Orthorhombic Pt2GaSb from first principles

The starting structure is that of NiSi (Pnma), with Si replaced by equal parts of Ga and Sb and Ni replaced by Pt in one ordered arrangement.

The geometry is from PBEsol (VASP, 450 eV cutoff) under symmetry constraints. Values from the machine-learned potential PET-OMat-S follow a separate relaxation.

Computing times, on virtual CPUs of a shared server
Method | k-points | One run
PBEsol (VASP) | 10×7×7 | 2 min on 2 CPUs
PET-OMat-S | n/a | under 1 s on 1 CPU
One run is the wall time to compute the 8-atom cell from scratch, at fixed geometry with those k-points, plus any analysis of its bands, orbitals and charges, which differs between methods.

The density of states is a broadened average over interpolated bands, and can be 20% or more from the value at the Fermi level itself.

Property | Method and value
Formation energy (eV/atom) | PBEsol gives −0.520, PET-OMat-S gives −0.494
Volume per atom (Å³) | PBEsol gives 17.68, PET-OMat-S gives 18.43
Bulk modulus (GPa) | PET-OMat-S gives 126
Density of states at E_F (states/eV per atom) | PBEsol gives 0.26

It has no band gap in PBEsol.

At 0 K, PET-OMat-S finds no imaginary vibration in a supercell of 64 atoms.

The crystal is orthorhombic (Pmn21). Its primitive cell in fractional coordinates:
a, b, c = 3.824, 6.007, 6.158 Å; α, β, γ = 90°, 90°, 90°
Ga 0 0.9403 0.4027
Ga 0.5 0.0597 0.9027
Sb 0.5 0.5682 0.5895
Sb 0 0.4318 0.0895
Pt 0.5 0.224 0.3178
Pt 0 0.2409 0.69
Pt 0.5 0.7591 0.19
Pt 0 0.776 0.8178